K3Na3Li6As4 (Cm)

K3Na3Li6As4 was built from K3Na3Cu6As4 (Cm; itself made from K3Cu3P2 by substitution) by replacing Cu by Li.

Method
PBEsol: plane-wave DFT (GPAW), gave the structure
PET-OMat-S: machine-learned potential, relaxed for itself

Computing times, on virtual CPUs of a shared server
Method | k-points | One run
PBEsol (GPAW) | 5×5×3 | 4.4 min on 4 CPUs
PET-OMat-S | n/a | under 1 s on 1 CPU
One run is the wall time to compute the 16-atom cell from scratch, at fixed geometry with those k-points, plus any analysis of its bands, orbitals and charges, which differs between methods.

An atom moved by 0.8 Å as the cell relaxed, so its bonds may not be those that it was built with.

Structure
data_K3Na3Li6As4
_symmetry_space_group_name_H-M 'Cm'
_symmetry_Int_Tables_number 8
_cell_length_a 14.788
_cell_length_b 5.584
_cell_length_c 10.311
_cell_angle_alpha 90
_cell_angle_beta 103.66
_cell_angle_gamma 90
loop_
_atom_site_label
_atom_site_fract_x
_atom_site_fract_y
_atom_site_fract_z
Na1 0.7554 0 0.1952
Na2 0.156 0 0.0606
Na3 0.674 0 0.5014
K1 0.3449 0 0.4486
K2 0.8485 0 0.942
K3 0.2399 0 0.7444
Li1 0.4957 0.2504 0.2542
Li2 0.4935 0 0.0128
Li3 0.0046 0.2539 0.7619
Li4 0.9974 0 0.5052
As1 0.3648 0 0.1312
As2 0.1226 0 0.3814
As3 0.8766 0 0.6357
As4 0.6261 0 0.9092

Properties
Property | PBEsol | PET-OMat-S
Band gap (eV) | 0.61 | n/a
Formation energy (eV/atom) | −0.433 | −0.465
Volume per atom (Å³) | 25.86 | 27.49
Harmonic-mean electron mass (m_e) | 0.143 | n/a

In PBEsol the gap is indirect; the valence edge is mainly As p. Local-orbital PBE+D3 in the program CP2K has no result, as its relaxation didn't settle in 14 steps.

Stability
At 0 K, PET-OMat-S finds almost no stiffness against one strain.